Hexagonal TaVTiN3 from first principles

TaVTiN3 was built from TaVWN3 (P-6; itself made from TaN by substitution) by replacing W by Ti.

VASP relaxed the cell in r2SCAN, with PBE PAW potentials (N, Ti_sv, V_sv, Ta_pv), a 520 eV cutoff, Gaussian smearing of 0.1 eV. A copy was also relaxed with the machine-learned potential MACE-MPA-0.

Computing times, on virtual CPUs of a shared AMD EPYC server
Method | k-points | One run
r2SCAN (VASP) | 8×8×12 | not given
r2SCAN (GPAW) | 8×8×12 | 5.8 min on 4 CPUs
MACE-MPA-0 | n/a | under 1 s on 1 CPU
One run is the wall time to compute the 6-atom cell from scratch, at fixed geometry with those k-points, plus any analysis of its bands, orbitals and charges, which differs between methods.

The density of states is a broadened average over interpolated bands, and can be 20% or more from the value at the Fermi level itself.

The crystal is hexagonal, P-6 (No. 174), with a = 5.063 Å, c = 2.821 Å. Its sites are N 3j (0.0074, 0.3913, 0); V 1d (1/3, 2/3, 1/2); Ta 1f (2/3, 1/3, 1/2); Ti 1a (0, 0, 0).

Method | Formation energy (eV/atom) | Volume per atom (Å³) | Bulk modulus (GPa) | Density of states at E_F (states/eV per atom)
r2SCAN | −1.359 | 10.44 | n/a | 0.24
MACE-MPA-0 | −1.081 | 10.43 | 262 | n/a

It has no band gap in r2SCAN, and the states at the Fermi level are mainly V d and Ti d.

At 0 K, MACE-MPA-0 finds no imaginary vibration in a supercell of 48 atoms.